Relaxed structures: Zn5SSe4

Films of Zn5SSe4 with (100) faces were cut to different thicknesses. Each has the bulk's composition, and bare surfaces. Indices refer to the conventional cell of the ordered crystal (I-4m2). On the cubic axes of the simpler crystal in which S and Se aren't told apart, (100) is of the type {110}. The in-plane lattice was held at the bulk's, and all atoms relaxed.

The (100) surface of Zn5SSe4 (I-4m2), 4.0 Å film, relaxed in PBEsol (VASP):
20
Lattice="3.9502 0 0 0 27.874 0 0 0 14.9754" pbc="T T F"
Se 0 18.153 6.143
Se 0 1.558 6.247
Se 0 12.772 6.202
Se 0 24.076 6.165
S 0 7.201 6.876
Zn 1.975 19.237 6.926
Zn 1.975 13.75 7.131
Zn 1.975 24.996 7.143
Zn 1.975 2.515 7.194
Zn 0 22.08 7.44
Zn 1.975 8.143 7.535
Zn 0 11.059 7.833
Zn 0 16.452 7.781
Zn 0 27.687 7.845
Zn 0 5.3 8.049
S 1.975 21.138 8.1
Se 1.975 15.495 8.729
Se 1.975 4.216 8.833
Se 1.975 10.139 8.81
Se 1.975 26.709 8.774

The (100) surface of Zn5SSe4 (I-4m2), 5.9 Å film, relaxed in PBEsol (VASP):
30
Lattice="3.9502 0 0 0 27.874 0 0 0 16.9508" pbc="T T F"
Se 0 1.383 6.327
Se 0 12.567 6.327
Se 0 18.243 6.329
Se 0 23.599 6.32
S 0 7.022 6.458
Zn 1.975 2.562 6.91
Zn 1.975 8.062 6.914
Zn 1.975 13.745 6.912
Zn 1.975 19.405 6.944
Zn 1.975 24.774 6.908
Zn 0 0.2 8.475
Se 1.975 4.387 8.475
Zn 0 5.859 8.475
Se 1.975 9.904 8.475
Zn 0 11.38 8.475
Se 1.975 15.573 8.475
Zn 0 17.052 8.475
S 1.975 21.102 8.475
Zn 0 22.422 8.475
Se 1.975 26.598 8.475
Zn 1.975 2.562 10.04
Zn 1.975 8.062 10.037
Zn 1.975 13.745 10.038
Zn 1.975 19.405 10.007
Zn 1.975 24.774 10.043
S 0 7.022 10.493
Se 0 1.383 10.624
Se 0 12.567 10.623
Se 0 18.243 10.622
Se 0 23.599 10.631

The (100) surface of Zn5SSe4 (I-4m2), 7.9 Å film, relaxed in PBEsol (VASP):
40
Lattice="3.9502 0 0 0 27.874 0 0 0 18.9262" pbc="T T F"
Se 0 12.575 6.218
Se 0 1.384 6.289
Se 0 18.297 6.333
S 0 6.989 6.372
Se 0 23.593 6.375
Zn 1.975 7.988 6.908
Zn 1.975 2.508 6.988
Zn 1.975 13.676 6.953
Zn 1.975 19.373 7.112
Zn 1.975 24.718 7.078
Zn 0 11.266 8.25
Zn 0 5.776 8.321
Zn 0 16.921 8.318
Zn 0 0.129 8.353
Se 1.975 9.83 8.438
Zn 0 22.341 8.446
Se 1.975 4.34 8.515
Se 1.975 15.48 8.516
S 1.975 21.051 8.644
Se 1.975 26.566 8.589
S 0 7.114 10.283
Se 0 12.629 10.337
Se 0 1.543 10.41
Se 0 18.277 10.411
Zn 1.975 8.405 10.481
Se 0 23.767 10.488
Zn 1.975 2.984 10.608
Zn 1.975 14.066 10.573
Zn 1.975 19.713 10.605
Zn 1.975 25.203 10.677
Zn 0 5.436 11.814
Zn 0 10.781 11.848
Zn 0 16.445 11.939
Zn 0 21.925 12.018
Zn 0 27.613 11.973
Se 1.975 4.36 12.593
Se 1.975 9.656 12.551
Se 1.975 15.321 12.638
S 1.975 20.926 12.554
Se 1.975 26.512 12.708
